Relaxed structures: NiGa2S4

In NiGa2S4, every Ni atom was replaced by Fe, Zn or Pt. Each began in the structure of NiGa2S4, and the atoms and the lattice relaxed within its symmetry.

NiGa2S4 (C2/m), spin-polarized, relaxed in rVV10 (our DFT code):
{"group": "C2/m", "cell": {"a": 6.362, "b": 3.67, "c": 12.066, "beta": 90.05}, "sites": [["Ga", "4i", 0.1654, 0.5, 0.2839], ["Ni", "2a", 0, 0, 0], ["S", "4i", 0.1673, 0.5, 0.629], ["S", "4i", 0.1695, 0.5, 0.0977]]}

NiGa2S4 (C2/m), spin-polarized, relaxed in BEEF-vdW (VASP):
{"group": "C2/m", "cell": {"a": 6.36, "b": 3.67, "c": 12.439, "beta": 90.09}, "sites": [["Ga", "4i", 0.1637, 0.5, 0.725], ["Ni", "2a", 0, 0, 0], ["S", "4i", 0.1688, 0.5, 0.9049], ["S", "4i", 0.1694, 0.5, 0.3588]]}

NiGa2S4 (C2/m), spin-polarized, relaxed in r2SCAN+rVV10 (our DFT code):
{"group": "C2/m", "cell": {"a": 6.262, "b": 3.613, "c": 12.025, "beta": 90.02}, "sites": [["Ga", "4i", 0.166, 0.5, 0.2819], ["Ni", "2a", 0, 0, 0], ["S", "4i", 0.167, 0.5, 0.6326], ["S", "4i", 0.1682, 0.5, 0.0992]]}

FeGa2S4 (C2/m), relaxed in rVV10 (our DFT code):
{"group": "C2/m", "cell": {"a": 6.277, "b": 3.624, "c": 11.899, "beta": 90.01}, "sites": [["Fe", "2a", 0, 0, 0], ["Ga", "4i", 0.1665, 0.5, 0.7206], ["S", "4i", 0.1666, 0.5, 0.9114], ["S", "4i", 0.1669, 0.5, 0.369]]}

FeGa2S4 (started in C2/m), relaxed in r2SCAN+rVV10 (our DFT code):
{"group": "P-3m1", "cell": {"a": 3.565, "c": 11.852}, "sites": [["Fe", "1a", 0, 0, 0], ["Ga", "2d", "1/3", "2/3", 0.2768], ["S", "2d", "1/3", "2/3", 0.0898], ["S", "2d", "1/3", "2/3", 0.6349]]}

ZnGa2S4 (C2/m), relaxed in rVV10 (our DFT code):
{"group": "C2/m", "cell": {"a": 6.467, "b": 3.734, "c": 12.186, "beta": 90.04}, "sites": [["Ga", "4i", 0.1662, 0.5, 0.7109], ["S", "4i", 0.1665, 0.5, 0.8933], ["S", "4i", 0.1672, 0.5, 0.373], ["Zn", "2a", 0, 0, 0]]}

ZnGa2S4 (C2/m), relaxed in r2SCAN+rVV10 (our DFT code):
{"group": "C2/m", "cell": {"a": 6.346, "b": 3.664, "c": 12.137, "beta": 90.04}, "sites": [["Ga", "4i", 0.167, 0.5, 0.2863], ["S", "4i", 0.1662, 0.5, 0.631], ["S", "4i", 0.1668, 0.5, 0.1062], ["Zn", "2a", 0, 0, 0]]}

PtGa2S4 (C2/m), unstable to distortion according to a learned potential, relaxed in rVV10 (our DFT code):
{"group": "C2/m", "cell": {"a": 6.458, "b": 3.843, "c": 12.142, "beta": 93.07}, "sites": [["Ga", "4i", 0.1841, 0.5, 0.707], ["Pt", "2a", 0, 0, 0], ["S", "4i", 0.1606, 0.5, 0.3756], ["S", "4i", 0.1642, 0.5, 0.899]]}

PtGa2S4 (C2/m), unstable to distortion according to a learned potential, relaxed in BEEF-vdW (VASP):
{"group": "C2/m", "cell": {"a": 6.459, "b": 3.832, "c": 12.558, "beta": 93.05}, "sites": [["Ga", "4i", 0.1816, 0.5, 0.7183], ["Pt", "2a", 0, 0, 0], ["S", "4i", 0.1625, 0.5, 0.3612], ["S", "4i", 0.1656, 0.5, 0.9029]]}

PtGa2S4 (C2/m), unstable to distortion according to a learned potential, relaxed in r2SCAN+rVV10 (our DFT code):
{"group": "C2/m", "cell": {"a": 6.292, "b": 3.748, "c": 12.103, "beta": 93.75}, "sites": [["Ga", "4i", 0.1921, 0.5, 0.7111], ["Pt", "2a", 0, 0, 0], ["S", "4i", 0.1555, 0.5, 0.3716], ["S", "4i", 0.1648, 0.5, 0.8978]]}

ZnGa2S4 (C2/m), held on the lattice of NiGa2S4, relaxed in rVV10 (our DFT code):
{"group": "C2/m", "cell": {"a": 6.362, "b": 3.67, "c": 12.065, "beta": 90.07}, "sites": [["Ga", "4i", 0.1668, 0.5, 0.2917], ["S", "4i", 0.1663, 0.5, 0.6221], ["S", "4i", 0.1668, 0.5, 0.1084], ["Zn", "2a", 0, 0, 0]]}

ZnGa2S4 (C2/m), held on the lattice of NiGa2S4, relaxed in BEEF-vdW (VASP):
{"group": "C2/m", "cell": {"a": 6.36, "b": 3.67, "c": 12.438, "beta": 90.06}, "sites": [["Ga", "4i", 0.1649, 0.5, 0.7168], ["S", "4i", 0.1662, 0.5, 0.8943], ["S", "4i", 0.1685, 0.5, 0.3665], ["Zn", "2a", 0, 0, 0]]}

ZnGa2S4 (C2/m), held on the lattice of NiGa2S4, relaxed in r2SCAN+rVV10 (our DFT code):
{"group": "C2/m", "cell": {"a": 6.262, "b": 3.612, "c": 12.023, "beta": 90.06}, "sites": [["Ga", "4i", 0.1668, 0.5, 0.289], ["S", "4i", 0.1663, 0.5, 0.6261], ["S", "4i", 0.1668, 0.5, 0.1079], ["Zn", "2a", 0, 0, 0]]}
